Relaxed structures from a DFT study of Ga on Si's site in Si3N4 (P31c)

They can include metastable forms and reference structures, such as a clean host or a free molecule. Learned potentials proposed many of the starting structures, and made any amorphous part.

A periodic cell (GaN96Si71, charge -1), relaxed in r2SCAN:
168
Lattice="0 13.4278 0 11.6288 6.7139 0 -3.8763 6.7139 -11.2395" pbc="T T T"
Si -2.306 10.541 -11.234
Si -1.35 16.866 -11.236
Si 7.56 19.596 -11.231
N 5.09 17.926 -11.101
N -2.662 8.848 -11.018
N 1.244 11.326 -11.019
N -2.41 13.389 -11.044
N 5.303 13.41 -11.022
N 1.212 15.57 -11.023
N -2.632 18.023 -11.018
N 1.392 20.125 -11.027
N 5.07 22.286 -11.022
N 2.712 9.403 -9.695
N -1.686 11.116 -9.7
N 2.856 13.117 -9.703
N 6.592 16.041 -9.703
N -1.15 16.051 -9.703
N 2.185 17.835 -9.704
N -1.037 19.845 -9.708
N 6.846 19.903 -9.727
N 6.064 24.544 -9.711
Si 1.321 12.309 -9.592
Si 6.124 12.85 -9.597
Si -1.62 12.853 -9.599
N 0.012 13.433 -9.592
N 7.753 13.428 -9.591
Si 0.325 15.133 -9.594
Si 8.061 15.133 -9.595
Si -2.561 19.022 -9.596
Ga 5.186 19.038 -9.578
Si 2.218 19.583 -9.595
N 3.758 20.246 -9.583
Si 4.16 21.873 -9.589
N -0.005 8.957 -8.733
N 3.882 15.656 -8.732
N 7.77 22.405 -8.717
Si -0.237 7.269 -8.42
Si 1.565 9.616 -8.425
Si -1.357 9.99 -8.424
Si 3.66 13.976 -8.426
Si -2.289 16.329 -8.422
Si 5.458 16.314 -8.402
Si 2.544 16.712 -8.423
Si 7.565 20.708 -8.439
Si 6.404 23.417 -8.431
N -2.633 8.828 -8.207
N 1.197 11.301 -8.203
N 5.3 13.438 -8.207
N -2.418 13.473 -8.208
N 1.258 15.545 -8.211
N -2.653 18.016 -8.207
N 1.386 20.147 -8.196
N 5.124 22.267 -8.211
N 5.122 17.941 -8.083
N -1.039 7.024 -6.887
N 2.189 9.023 -6.9
N -1.164 10.812 -6.891
N 6.592 10.816 -6.899
N 2.852 13.73 -6.893
N -1.672 15.749 -6.892
N 6.08 15.71 -6.875
N 2.703 17.523 -6.88
N 6.743 20.459 -6.901
Si 2.249 7.282 -6.798
Si 0.309 11.731 -6.779
Si 8.07 11.724 -6.79
N 0.011 13.433 -6.771
N 7.756 13.42 -6.78
Si -1.615 14.015 -6.781
Si 6.125 13.989 -6.78
Si 1.326 14.555 -6.786
Si 9.061 14.553 -6.78
Si 4.195 18.416 -6.757
N 3.88 20.128 -6.775
Si 5.198 21.253 -6.802
N 3.875 11.185 -5.934
N -0.002 17.907 -5.923
N 7.746 17.901 -5.922
Si -0.218 6.168 -5.619
Si 2.526 10.148 -5.622
Si 5.449 10.532 -5.625
Si 3.655 12.871 -5.618
Si -1.347 16.871 -5.616
Si 6.393 16.862 -5.614
Si 1.566 17.251 -5.613
Si 9.318 17.251 -5.615
Si 7.532 19.593 -5.624
N 1.426 6.694 -5.403
N 5.086 8.843 -5.411
N 1.246 11.309 -5.399
N 9.001 11.313 -5.408
N 5.297 13.393 -5.397
N 1.209 15.562 -5.396
N 8.957 15.564 -5.393
N 5.107 18.005 -5.354
N 9.18 20.116 -5.403
N -1.159 2.614 -4.091
N -1.027 6.409 -4.088
N 2.721 9.328 -4.089
N 6.062 11.108 -4.093
N 2.85 13.119 -4.085
N 6.597 16.045 -4.075
N 2.183 17.827 -4.08
N 9.94 17.821 -4.083
N 6.727 19.834 -4.085
Si 2.247 6.135 -3.979
N 3.878 6.709 -3.97
Si 4.196 8.409 -3.986
Si 1.319 12.302 -3.975
Si 9.069 12.304 -3.985
Si 6.121 12.842 -3.972
N 0.001 13.423 -3.968
N 7.751 13.424 -3.976
Si 0.313 15.126 -3.975
Si 8.066 15.125 -3.967
Si 5.197 19.015 -3.96
Si 9.999 19.556 -3.978
N 7.754 8.945 -3.118
N 0.003 8.951 -3.123
N 3.878 15.668 -3.116
Si -0.222 7.263 -2.807
Si 7.534 7.26 -2.809
Si 1.575 9.6 -2.812
Si 9.329 9.599 -2.811
Si 6.4 9.985 -2.815
Si 3.657 13.979 -2.808
Si 5.453 16.317 -2.799
Si 2.526 16.702 -2.804
Si 10.277 16.692 -2.806
N 1.427 6.743 -2.597
N 5.125 8.822 -2.6
N 1.212 11.288 -2.591
N 8.947 11.281 -2.622
N 5.301 13.453 -2.589
N 1.247 15.541 -2.592
N 9.002 15.532 -2.584
N 5.095 18.005 -2.573
N 9.174 20.151 -2.592
N 2.721 4.093 -1.272
N 6.731 7.025 -1.274
N 2.193 9.029 -1.279
N 9.974 9.009 -1.299
N 6.565 10.821 -1.299
N 2.839 13.73 -1.284
N 10.611 13.731 -1.276
N 6.064 15.741 -1.266
N 10.471 17.519 -1.277
Si 4.19 5.017 -1.162
N 3.891 6.719 -1.173
Si 2.264 7.294 -1.178
Si 10.005 7.287 -1.173
Si 5.201 7.842 -1.169
Si 0.316 11.72 -1.166
Si 8.066 11.705 -1.181
N 0.004 13.418 -1.162
N 7.755 13.416 -1.165
Si 6.127 14.001 -1.156
Si 9.073 14.537 -1.152
Si 1.312 14.551 -1.166
N 0.005 4.472 -0.313
N 3.87 11.19 -0.307
N 7.754 17.914 -0.326
Si 7.536 6.169 0.001
Si 10.268 10.149 -0.01
Si 5.451 10.547 -0.001
Si 3.64 12.878 -0.004
Si 6.4 16.885 -0.001
Si 9.321 17.251 -0.003

A periodic cell (GaN96Si71, atomic moments summing to 0.7 μB), relaxed in r2SCAN:
168
Lattice="0 13.4278 0 11.6288 6.7139 0 -3.8763 6.7139 -11.2395" pbc="T T T"
Si -2.305 10.54 -11.235
Si -1.353 16.865 -11.237
N -2.406 13.39 -11.05
N 5.093 17.917 -11.094
N -2.662 8.847 -11.016
N 1.242 11.328 -11.026
N 5.304 13.408 -11.021
N 1.209 15.567 -11.029
N -2.633 18.023 -11.016
N 1.39 20.125 -11.022
N 5.074 22.29 -11.019
N 2.709 9.401 -9.699
N -1.687 11.116 -9.701
N 2.857 13.115 -9.704
N 6.594 16.037 -9.703
N -1.151 16.052 -9.703
N 2.184 17.827 -9.709
N -1.041 19.843 -9.708
N 6.851 19.913 -9.736
N 6.064 24.546 -9.711
Si 1.322 12.311 -9.597
Si -1.619 12.852 -9.603
Si 6.123 12.852 -9.594
N 0.012 13.433 -9.603
N 7.752 13.428 -9.582
Si 0.321 15.133 -9.598
Si 8.064 15.132 -9.593
Si -2.565 19.019 -9.593
Ga 5.227 19.014 -9.576
Si 2.184 19.557 -9.594
N 3.767 20.236 -9.579
Si 4.166 21.911 -9.59
N -0.008 8.959 -8.739
N 3.881 15.65 -8.735
N 7.773 22.407 -8.72
Si -0.248 7.275 -8.426
Si 1.557 9.623 -8.429
Si -1.36 9.994 -8.423
Si 3.658 13.97 -8.424
Si -2.286 16.33 -8.419
Si 5.458 16.298 -8.405
Si 2.541 16.698 -8.426
Si 7.574 20.712 -8.444
Si 6.414 23.424 -8.433
N -2.633 8.827 -8.203
N 1.196 11.304 -8.207
N 5.3 13.437 -8.202
N -2.415 13.473 -8.212
N 1.254 15.541 -8.214
N -2.653 18.017 -8.203
N 1.383 20.151 -8.201
N 5.126 22.271 -8.215
N 5.12 17.93 -8.088
N -1.038 7.026 -6.889
N 2.185 9.028 -6.906
N -1.165 10.81 -6.89
N 6.592 10.816 -6.899
N 2.852 13.729 -6.891
N -1.673 15.749 -6.89
N 6.079 15.708 -6.874
N 2.698 17.519 -6.886
N 6.746 20.457 -6.908
Si 2.231 7.295 -6.802
Si 0.308 11.731 -6.78
Si 8.07 11.722 -6.784
N 0.011 13.432 -6.776
N 7.756 13.42 -6.76
Si -1.614 14.016 -6.782
Si 6.123 13.988 -6.774
Si 1.325 14.553 -6.787
Si 9.062 14.554 -6.776
Si 4.19 18.397 -6.765
N 3.877 20.13 -6.838
Si 5.216 21.262 -6.807
N 3.874 11.187 -5.937
N -0.003 17.907 -5.926
N 7.747 17.901 -5.925
Si -0.223 6.164 -5.623
Si 2.523 10.153 -5.625
Si 5.446 10.537 -5.628
Si 3.653 12.872 -5.615
Si -1.349 16.87 -5.614
Si 6.397 16.861 -5.617
Si 1.562 17.246 -5.615
Si 9.32 17.252 -5.613
Si 7.536 19.592 -5.627
N 1.426 6.691 -5.411
N 5.083 8.844 -5.42
N 1.245 11.311 -5.4
N 8.999 11.314 -5.401
N 5.298 13.393 -5.389
N 1.208 15.56 -5.398
N 8.956 15.563 -5.388
N 5.108 18.008 -5.365
N 9.181 20.116 -5.405
N -1.158 2.616 -4.09
N -1.025 6.409 -4.089
N 2.719 9.331 -4.094
N 6.06 11.107 -4.093
N 2.85 13.118 -4.083
N 6.597 16.046 -4.076
N 2.181 17.826 -4.085
N 9.937 17.822 -4.081
N 6.728 19.834 -4.09
Si 2.244 6.129 -3.987
N 3.879 6.709 -4.011
Si 4.192 8.416 -3.993
Si 1.318 12.302 -3.975
Si 9.075 12.301 -3.978
Si 6.116 12.838 -3.965
N 0.001 13.423 -3.968
Si 0.313 15.125 -3.975
Si 8.065 15.131 -3.961
Si 5.203 19.012 -3.967
Si 9.999 19.557 -3.978
N 7.751 13.423 -3.937
N 7.756 8.945 -3.119
N 0.002 8.953 -3.126
N 3.877 15.667 -3.118
Si -0.219 7.266 -2.813
Si 7.536 7.259 -2.811
Si 1.575 9.604 -2.815
Si 9.331 9.596 -2.811
Si 6.401 9.98 -2.82
Si 3.653 13.979 -2.807
Si 5.45 16.316 -2.806
Si 2.523 16.7 -2.806
Si 10.279 16.697 -2.806
N 1.43 6.744 -2.607
N 5.124 8.818 -2.608
N 1.211 11.289 -2.59
N 8.947 11.282 -2.613
N 5.299 13.45 -2.581
N 1.247 15.54 -2.592
N 9.001 15.533 -2.577
N 5.091 18.005 -2.581
N 9.175 20.15 -2.593
N 2.72 4.091 -1.275
N 6.732 7.025 -1.277
N 2.192 9.03 -1.283
N 9.975 9.006 -1.3
N 6.563 10.818 -1.301
N 2.838 13.731 -1.282
N 10.614 13.731 -1.28
N 6.062 15.742 -1.268
N 10.472 17.519 -1.276
Si 4.186 5.015 -1.169
N 3.891 6.719 -1.196
Si 2.263 7.297 -1.185
Si 10.005 7.284 -1.173
Si 5.204 7.841 -1.175
Si 0.317 11.721 -1.165
Si 8.064 11.685 -1.172
N 0.005 13.418 -1.158
Si 6.109 14.012 -1.151
Si 1.311 14.553 -1.164
N 7.753 13.416 -1.099
Si 9.089 14.546 -1.146
N 0.005 4.471 -0.314
N 3.867 11.19 -0.311
N 7.754 17.915 -0.327
Si 7.537 6.172 0
Si 10.276 10.139 -0.012
Si 5.442 10.541 -0.009
Si 3.63 12.874 -0.003
Si 11.445 12.881 0
Si 6.398 16.891 -0.008
Si 9.323 17.261 -0.004

A periodic cell (GaN96Si71, charge -3), relaxed in r2SCAN:
168
Lattice="0 13.4278 0 11.6288 6.7139 0 -3.8763 6.7139 -11.2395" pbc="T T T"
Si 3.673 12.885 -11.227
Si 7.555 19.613 -11.223
Si 5.451 23.962 -11.226
N 1.249 11.344 -11.064
N -2.412 13.402 -11.053
N 5.099 17.959 -11.102
N -2.646 8.867 -11.024
N 5.316 13.424 -11.014
N 1.217 15.581 -11.021
N -2.63 18.03 -11.02
N 1.391 20.141 -11.046
N 5.054 22.294 -11.031
N 2.698 9.402 -9.714
N -1.682 11.128 -9.705
N 2.857 13.107 -9.698
N 6.599 16.049 -9.718
N -1.142 16.063 -9.707
N 2.177 17.845 -9.718
N -1.043 19.857 -9.728
N 6.857 19.907 -9.713
N 6.091 24.55 -9.715
Si 1.317 12.301 -9.623
Si 6.134 12.839 -9.596
Si -1.619 12.867 -9.611
N 0.016 13.434 -9.609
N 7.759 13.442 -9.59
Si 0.322 15.13 -9.608
Si 8.068 15.146 -9.606
Si -2.561 19.028 -9.597
Ga 5.181 19.075 -9.557
Si 2.22 19.602 -9.608
N 3.75 20.26 -9.614
Si 4.187 21.892 -9.529
N 3.879 15.642 -8.758
N 7.782 22.44 -8.752
N -0.014 8.964 -8.741
Si 2.53 16.695 -8.458
Si -0.244 7.276 -8.435
Si 1.568 9.614 -8.439
Si -1.357 10.003 -8.427
Si 3.662 13.966 -8.429
Si -2.291 16.34 -8.428
Si 5.456 16.304 -8.422
Si 7.561 20.76 -8.436
Si 6.348 23.368 -8.418
N -2.633 8.837 -8.213
N 1.188 11.301 -8.223
N 5.3 13.425 -8.211
N -2.402 13.504 -8.234
N 1.253 15.529 -8.228
N -2.627 18.032 -8.202
N 1.366 20.149 -8.212
N 5.118 22.268 -8.202
N 5.092 17.92 -8.107
N -1.048 7.026 -6.903
N 2.163 9.018 -6.902
N -1.168 10.815 -6.889
N 6.598 10.809 -6.901
N 2.859 13.734 -6.893
N 6.095 15.692 -6.908
N -1.671 15.753 -6.895
N 2.655 17.468 -6.914
N 6.879 20.497 -6.878
Si 2.251 7.27 -6.815
Si 0.31 11.734 -6.793
Si 8.064 11.714 -6.796
N 0.022 13.434 -6.788
N 7.757 13.414 -6.786
Si -1.607 14.016 -6.798
Si 6.128 13.981 -6.79
Si 1.33 14.555 -6.795
Si 9.055 14.554 -6.789
Si 4.145 18.336 -6.769
N 3.815 20.032 -6.807
Si 5.298 20.78 -6.204
N 3.871 11.184 -5.947
N -0.02 17.913 -5.929
N 7.732 17.881 -5.937
Si 5.439 10.488 -5.655
Si -0.232 6.177 -5.626
Si 2.524 10.146 -5.637
Si 3.663 12.865 -5.624
Si 6.363 16.842 -5.625
Si -1.357 16.871 -5.616
Si 1.545 17.249 -5.625
Si 9.303 17.25 -5.615
Si 7.585 19.581 -5.596
N 1.396 6.712 -5.41
N 1.248 11.321 -5.411
N 8.992 11.308 -5.407
N 5.299 13.394 -5.405
N 1.194 15.561 -5.406
N 8.967 15.555 -5.397
N 5 17.836 -5.361
N 9.245 20.086 -5.411
N 5.042 8.85 -5.338
Si 5.247 19.248 -4.308
N -1.159 2.617 -4.088
N -1.041 6.415 -4.091
N 2.686 9.386 -4.071
N 6.058 11.097 -4.109
N 2.861 13.123 -4.091
N 6.6 16.031 -4.093
N 2.15 17.841 -4.098
N 9.939 17.821 -4.081
Si 2.223 6.151 -3.982
Si 1.332 12.307 -3.981
Si 9.06 12.303 -3.99
Si 6.119 12.83 -3.983
N 0.023 13.428 -3.964
N 7.747 13.421 -3.987
Si 0.318 15.132 -3.974
Si 8.058 15.125 -3.974
Si 10.024 19.555 -3.967
N 6.936 19.693 -3.974
N 3.797 6.776 -3.897
Si 4.138 8.457 -3.922
N 7.759 8.932 -3.097
N -0.016 8.957 -3.115
N 3.884 15.685 -3.134
Si 7.592 7.23 -2.765
Si -0.244 7.267 -2.8
Si 1.546 9.618 -2.803
Si 9.328 9.599 -2.804
Si 6.402 9.981 -2.822
Si 3.672 14.003 -2.824
Si 5.446 16.418 -2.849
Si 2.544 16.729 -2.824
Si 10.26 16.699 -2.8
N 5.079 18.089 -2.686
N 1.392 6.739 -2.591
N 5.112 8.851 -2.563
N 1.2 11.304 -2.589
N 8.943 11.284 -2.625
N 5.3 13.448 -2.603
N 8.995 15.531 -2.591
N 1.259 15.557 -2.6
N 9.248 20.183 -2.568
N 2.731 4.12 -1.293
Si 4.23 5.046 -1.256
N 2.179 9.037 -1.281
N 9.992 9.033 -1.29
N 6.569 10.829 -1.307
N 2.85 13.743 -1.299
N 10.593 13.737 -1.271
N 6.056 15.775 -1.306
N 10.47 17.529 -1.276
N 3.893 6.743 -1.163
N 6.756 7.053 -1.242
Si 2.262 7.295 -1.191
Si 5.212 7.846 -1.162
Si 0.311 11.733 -1.161
Si 8.064 11.721 -1.182
N 7.742 13.428 -1.186
Si 6.119 14.036 -1.179
Si 1.333 14.571 -1.173
Si 10.038 7.314 -1.148
N 0.03 13.438 -1.143
Si 9.056 14.55 -1.145
N 0.015 4.489 -0.316
N 3.868 11.198 -0.321
N 7.767 17.924 -0.322
Si 1.588 3.85 -0.011
Si 2.526 10.158 -0.001
Si 10.273 10.18 -0.01
Si 5.451 10.556 -0.013
Si 3.645 12.889 -0.019
Si 6.403 16.89 -0.018

A periodic cell (GaN96Si71, charge -2, atomic moments summing to 0.4 μB), relaxed in r2SCAN:
168
Lattice="0 13.4278 0 11.6288 6.7139 0 -3.8763 6.7139 -11.2395" pbc="T T T"
Si -2.306 10.538 -11.224
Si 3.66 12.89 -11.235
Si -0.21 19.586 -11.238
Si 7.556 19.595 -11.227
N 1.184 15.558 -11.061
N 5.084 17.915 -11.089
N -2.646 8.842 -11.011
N 1.253 11.337 -11.02
N -2.408 13.382 -11.045
N 5.306 13.409 -11.023
N -2.648 18.009 -11.012
N 1.415 20.104 -10.997
N 5.079 22.296 -11.031
N 2.063 17.797 -9.765
N 2.722 9.409 -9.694
N -1.681 11.118 -9.693
N 2.862 13.144 -9.7
N 6.611 16.016 -9.715
N -1.139 16.061 -9.704
N -1.03 19.829 -9.709
N 6.842 19.914 -9.733
N 6.068 24.547 -9.712
Si 1.331 12.324 -9.591
Si -1.611 12.859 -9.598
Si 6.124 12.853 -9.594
N 0.02 13.445 -9.592
N 7.759 13.42 -9.588
Si 8.075 15.122 -9.596
Si 0.351 15.153 -9.592
Si -2.556 19.012 -9.596
N 3.787 20.248 -9.63
Si 4.168 21.868 -9.601
Ga 5.185 19.008 -9.537
Si 2.277 19.502 -9.528
N -0.001 8.953 -8.735
N 3.918 15.71 -8.726
N 7.78 22.408 -8.722
Si -0.222 7.258 -8.425
Si 1.571 9.615 -8.428
Si -1.35 9.988 -8.42
Si 3.667 14.032 -8.427
Si -2.279 16.327 -8.422
Si 5.516 16.321 -8.388
Si 2.592 16.821 -8.421
Si 7.567 20.709 -8.444
Si 6.41 23.415 -8.435
N -2.624 8.822 -8.205
N 1.202 11.303 -8.207
N 5.3 13.446 -8.207
N -2.413 13.478 -8.21
N 1.3 15.561 -8.223
N -2.644 18.012 -8.202
N 1.39 20.14 -8.181
N 5.128 22.273 -8.22
N 5.369 17.952 -8.009
N -1.033 7.015 -6.89
N 2.182 9.024 -6.899
N -1.159 10.811 -6.886
N 6.595 10.817 -6.903
N 2.863 13.749 -6.892
N -1.669 15.748 -6.888
N 6.108 15.686 -6.865
Si 4.158 18.407 -6.879
N 6.755 20.48 -6.9
Si 2.256 7.279 -6.795
Si 0.314 11.736 -6.783
Si 8.077 11.717 -6.787
N 0.019 13.438 -6.776
N 7.762 13.409 -6.779
Si -1.61 14.015 -6.78
Si 6.131 13.979 -6.774
Si 9.066 14.545 -6.78
Si 1.334 14.576 -6.799
N 2.707 17.439 -6.785
N 3.887 20.142 -6.779
Si 5.199 21.254 -6.81
N 3.871 11.189 -5.936
N 0.001 17.898 -5.898
N 7.75 17.901 -5.914
Si -0.213 6.162 -5.618
Si 2.524 10.148 -5.626
Si 5.446 10.535 -5.633
Si 3.655 12.878 -5.62
Si -1.346 16.865 -5.606
Si 6.369 16.882 -5.633
Si 1.562 17.221 -5.562
Si 9.314 17.246 -5.615
Si 7.527 19.591 -5.63
N 1.425 6.695 -5.396
N 5.084 8.849 -5.417
N 1.247 11.311 -5.399
N 8.999 11.304 -5.401
N 5.299 13.384 -5.391
N 1.181 15.538 -5.378
N 8.966 15.557 -5.395
N 5.082 18.015 -5.389
N 9.182 20.112 -5.404
N -1.167 2.603 -4.081
N -1.031 6.407 -4.088
N 2.717 9.33 -4.092
N 6.062 11.105 -4.1
N 2.852 13.116 -4.081
N 6.592 16.053 -4.083
N 9.94 17.816 -4.084
N 6.719 19.831 -4.092
Si 2.245 6.128 -3.978
N 3.871 6.706 -3.974
Si 4.19 8.402 -3.999
Si 1.321 12.299 -3.972
Si 9.066 12.301 -3.981
Si 6.122 12.84 -3.964
N -0.005 13.408 -3.956
N 7.75 13.425 -3.979
Si 0.301 15.109 -3.961
Si 8.058 15.13 -3.974
N 2.156 17.824 -4.035
Si 5.182 19 -3.995
Si 9.994 19.547 -3.977
N -0.001 8.948 -3.126
N 7.753 8.938 -3.125
N 3.875 15.662 -3.109
Si -0.224 7.258 -2.808
Si 7.529 7.252 -2.815
Si 1.573 9.594 -2.812
Si 9.322 9.596 -2.806
Si 6.399 9.977 -2.828
Si 3.661 13.974 -2.8
Si 5.453 16.314 -2.803
Si 2.522 16.692 -2.785
Si 10.273 16.689 -2.808
N 1.424 6.742 -2.599
N 5.123 8.812 -2.615
N 1.213 11.282 -2.59
N 8.942 11.278 -2.617
N 5.304 13.451 -2.58
N 1.242 15.529 -2.582
N 8.999 15.528 -2.588
N 5.089 18.003 -2.584
N 9.171 20.144 -2.592
N 2.727 4.081 -1.255
N 6.729 7.019 -1.28
N 2.181 9.018 -1.28
N 9.974 9.005 -1.3
N 6.556 10.815 -1.319
N 2.848 13.73 -1.274
N 10.611 13.727 -1.279
N 6.063 15.74 -1.262
N 10.469 17.523 -1.284
Si 4.194 5.01 -1.167
N 3.884 6.706 -1.187
Si 2.259 7.285 -1.181
Si 10.006 7.284 -1.175
Si 5.192 7.827 -1.187
Si 0.315 11.717 -1.165
Si 8.057 11.698 -1.17
N 0.007 13.416 -1.157
N 7.756 13.411 -1.176
Si 1.322 14.544 -1.156
Si 9.071 14.533 -1.152
Si 6.125 13.994 -1.127
N 3.833 11.19 -0.382
N 0.004 4.467 -0.307
N 7.756 17.921 -0.323
Si 5.401 10.534 -0.055
Si 2.517 10.149 -0.005
Si 10.265 10.141 -0.003
Si 6.404 16.886 0.001
Si 9.324 17.257 -0.005

A periodic cell (GaN48Si35, charge -3), relaxed in r2SCAN:
84
Lattice="3.8763 -6.7139 5.6197 -7.7525 0 5.6197 -3.8763 -6.7139 -5.6197" pbc="T T T"
N -3.903 -6.738 -3.982
N -2.675 -8.841 -2.616
N -6.355 -6.668 -2.6
N -2.648 -4.621 -2.6
N -1.648 -11.108 -1.312
N -5.099 -9.308 -1.343
N -8.777 -6.358 -1.288
N -1.041 -6.412 -1.289
N -1.18 -2.602 -1.286
Si -3.586 -8.446 -1.179
N -3.883 -6.745 -1.197
Si -2.582 -5.61 -1.164
N -5.537 -4.461 -1.243
Si -5.525 -6.178 -1.112
Si -6.296 -9.607 -0.116
Si -5.308 -3.192 -0.071
Si -1.387 -9.993 0.004
Si -7.969 -7.254 -0.028
Si -0.213 -7.246 0.009
Si -2.343 -2.866 -0.025
N -2.709 -8.952 0.158
N -6.342 -6.796 0.245
N -2.681 -4.545 0.181
N -5.837 -9.105 1.422
N -1.167 -10.855 1.517
N -8.805 -7.031 1.505
N -0.947 -6.927 1.495
N -3.981 -6.588 1.542
N -5.058 -3.975 1.505
N -1.715 -2.3 1.502
Si 0.285 -11.759 1.64
Si -10.334 -7.844 1.618
Si -3.631 -4.967 1.587
Si -1.666 -0.566 1.64
Ga -2.609 -7.858 1.722
Si -5.419 -7.468 1.789
N -3.844 -11.103 2.491
N -7.781 -4.473 2.483
N 0.008 -4.438 2.494
Si -4.117 -12.782 2.791
Si -5.138 -9.916 2.8
Si -7.987 -6.178 2.791
Si -0.206 -6.137 2.776
Si -6.207 -3.79 2.766
Si 1.584 -3.803 2.795
Si -9.133 -3.444 2.818
Si -1.372 -3.436 2.768
Si -2.241 -10.536 2.854
N -6.457 -11.281 2.985
N -6.383 -6.724 3.046
N 1.44 -6.653 3.015
N -2.652 -4.583 2.968
N -6.582 -2.106 2.999
N -2.274 -8.9 3.256
Si -3.687 -8.451 4.196
N -1.019 -6.343 4.317
N -5.622 -4.397 4.307
Si -6.428 -12.252 4.41
N -3.895 -6.704 4.396
Si -5.516 -6.137 4.414
Si 2.258 -6.114 4.435
Si -2.595 -5.603 4.381
Si -7.458 -1.677 4.424
N -5.057 -9.493 4.518
N -3.977 -2.222 5.154
N -7.778 -8.951 5.348
N -0.021 -8.909 5.293
Si -0.245 -7.226 5.594
Si -5.273 -3.268 5.574
Si -6.224 -9.638 5.692
N -2.746 -4.58 5.742
N -2.707 -8.774 5.796
N -6.308 -6.732 5.814
N 1.415 -6.711 5.817
N -6.561 -2.123 5.82
N -6.596 -11.323 5.852
N -1.045 -6.966 7.13
N -5.034 -4.054 7.124
N -5.632 -9.012 7.212
Si -2.59 -7.815 7.199
Si -5.506 -7.274 7.246
Si -3.534 -4.965 7.242
N -3.888 -6.673 7.253
N -3.87 -6.693 10.062

A periodic cell (GaN48Si35, charge -3), relaxed in r2SCAN:
84
Lattice="3.8763 -6.7139 5.6197 -7.7525 0 5.6197 -3.8763 -6.7139 -5.6197" pbc="T T T"
N -3.878 -6.714 -3.995
N -2.666 -8.857 -2.618
N -6.342 -6.699 -2.615
N -2.617 -4.616 -2.597
N -1.592 -11.131 -1.317
N -5.125 -9.331 -1.345
N -8.782 -6.394 -1.296
N -5.579 -4.401 -1.285
N -1.153 -2.622 -1.297
Si -3.607 -8.504 -1.179
N -3.926 -6.806 -1.203
Si -5.492 -6.137 -1.196
Si -2.428 -6.056 -0.619
Si -1.393 -10.014 0.002
Si -6.203 -9.593 -0.028
Si -7.993 -7.254 -0.018
Si -0.244 -7.236 0.04
Si -5.238 -3.244 -0.041
Si -2.317 -2.927 -0.045
N -2.823 -9.158 0.152
N -6.37 -6.726 0.177
N -2.706 -4.564 0.263
Ga -2.497 -7.645 1.345
N -1.159 -10.836 1.529
N -5.611 -9.008 1.507
N -8.792 -7 1.513
N -5.047 -3.973 1.532
N -1.69 -2.321 1.494
Si -10.319 -7.821 1.641
Si -5.546 -7.257 1.618
Si -1.62 -0.582 1.633
Si 0.343 -11.706 1.693
N -0.683 -7.157 1.692
N -4.037 -6.575 1.693
Si -3.634 -4.957 1.669
N -7.747 -4.408 2.406
N -3.88 -11.181 2.495
N 0.02 -4.469 2.534
Si -4.091 -12.857 2.798
Si -2.304 -10.472 2.789
Si -5.212 -10.118 2.792
Si -7.988 -6.077 2.771
Si -6.201 -3.778 2.785
Si 1.599 -3.825 2.814
Si -9.171 -3.474 2.793
Si -1.369 -3.457 2.774
Si -0.121 -6.174 2.867
N -6.493 -11.302 3.002
N -2.683 -8.843 3.028
N -6.37 -6.665 2.99
N 1.535 -6.647 3.049
N -2.645 -4.591 3.03
N -6.534 -2.095 3.028
N -5.069 -9.3 4.329
N -8.613 -6.289 4.324
N -5.588 -4.387 4.316
Si -6.426 -12.275 4.444
Si -3.555 -8.402 4.391
N -3.871 -6.693 4.446
N -0.987 -6.351 4.381
Si -5.517 -6.141 4.407
Si -2.551 -5.592 4.434
Si -7.443 -1.702 4.443
Si 2.314 -6.12 4.461
N -7.808 -8.943 5.293
N 0.003 -8.927 5.275
N -3.907 -2.232 5.288
Si -6.226 -9.57 5.61
Si -0.198 -7.248 5.617
Si -5.247 -3.273 5.601
N -6.561 -11.273 5.815
N -2.641 -8.798 5.818
N -6.281 -6.749 5.8
N 1.448 -6.724 5.827
N -2.68 -4.567 5.82
N -6.519 -2.117 5.834
N -5.575 -9.009 7.141
N -1.014 -7.018 7.147
N -5.03 -4.087 7.132
Si -2.557 -7.823 7.242
Si -5.504 -7.287 7.239
Si -3.555 -5.004 7.248
N -3.859 -6.699 7.258
N -3.83 -6.716 10.087
